Tetragonal CoAg from first principles

The starting structure is that of TiCu (P4/nmm), with Cu replaced by Ag and Ti replaced by Co.

Method
The geometry is from PBEsol (GPAW, 650 eV cutoff) under symmetry constraints. Values from the machine-learned potential PET-OMat-S follow a separate relaxation.

Computing times, on virtual CPUs of a shared server
Method | k-points | One run
PBEsol (GPAW) | 14×14×5 | 5.2 min on 2 CPUs
PET-OMat-S | n/a | under 1 s on 1 CPU
One run is the wall time to compute the 4-atom cell from scratch, at fixed geometry with those k-points, plus any analysis of its bands, orbitals and charges, which differs between methods.

The density of states is a broadened average over interpolated bands, and can be 20% or more from the value at the Fermi level itself. The Fermi velocity is from interpolated bands, which at times puts it 10 to 20% too low. Bulk CoAg was computed with parallel spins. At its relaxed geometry under PBEsol, the lower of two antiparallel starts ends within 15 meV per magnetic atom, so the true order is left open.

Structure
Tetragonal, P4/nmm (No. 129, origin choice 1), with a = 2.721 Å, c = 7.374 Å
Co 2c (0, 1/2, 0.410)
Ag 2c (1/2, 0, 0.147)

Stability
At 0 K, PBEsol finds no imaginary vibration at the zone centre. In PBEsol it is unstable against its elements.

Properties
Property | PBEsol | PET-OMat-S
Formation energy (eV/atom) | 0.228 | 0.220
Spin moment per atom (μB) | 0.80 | n/a
Volume per atom (Å³) | 13.65 | 14.43
Bulk modulus (GPa) | 150 | 115
Density of states at E_F (states/eV per atom) | 0.76 | n/a
Shear modulus (GPa) | 55 | 39
Debye temperature from elasticity (K) | 326 | 276
Highest phonon at Γ (cm⁻¹) | 271 | 243
Mean Fermi velocity (10⁵ m/s) | 3.9 | n/a

It has no band gap in PBEsol, and the states at the Fermi level are mainly Co d.